Relaxed structures: Ru6IrAg

One point defect at a time was put into Ru6IrAg: Ag vacancy; O interstitial. The perfect cell has 32 atoms. Its lattice was held, and the atoms relaxed.

Ru6IrAg (P4/mmm), relaxed in r2SCAN:
{"group": "P4/mmm", "cell": {"a": 3.817, "c": 7.684}, "sites": [["Ag", "1d", 0.5, 0.5, 0.5], ["Ir", "1c", 0.5, 0.5, 0], ["Ru", "1a", 0, 0, 0], ["Ru", "1b", 0, 0, 0.5], ["Ru", "4i", 0, 0.5, 0.2423]]}

A neutral Ag vacancy in Ru6IrAg (P4/mmm), 32-atom cell, relaxed in r2SCAN:
{"group": "I4/mmm", "cell": {"a": 7.633, "c": 15.367}, "sites": [["Ag", "2a", 0, 0, 0], ["Ag", "4c", 0, 0.5, 0], ["Ir", "4d", 0, 0.5, 0.25], ["Ir", "4e", 0, 0, 0.251], ["Ru", "8f", 0.25, 0.25, 0.25], ["Ru", "8h", 0.2379, 0.2379, 0.5], ["Ru", "16n", 0, 0.2433, 0.3746], ["Ru", "16n", 0, 0.2491, 0.1297]]}

A neutral O interstitial in Ru6IrAg (P4/mmm), 32-atom cell, relaxed in r2SCAN:
{"group": "I4mm", "cell": {"a": 7.633, "c": 15.367}, "sites": [["Ag", "8c", 0.2482, 0.2482, 0.242], ["Ir", "8c", 0.2486, 0.2486, 0.4941], ["O", "2a", 0, 0, 0.8638], ["Ru", "2a", 0, 0, 0.0038], ["Ru", "2a", 0, 0, 0.2469], ["Ru", "2a", 0, 0, 0.4892], ["Ru", "2a", 0, 0, 0.7304], ["Ru", "4b", 0, 0.5, 0.2422], ["Ru", "4b", 0, 0.5, 0.4932], ["Ru", "8d", 0, 0.2476, 0.3729], ["Ru", "8d", 0, 0.2521, 0.6142], ["Ru", "8d", 0, 0.2526, 0.1132], ["Ru", "8d", 0, 0.2695, 0.8696]]}
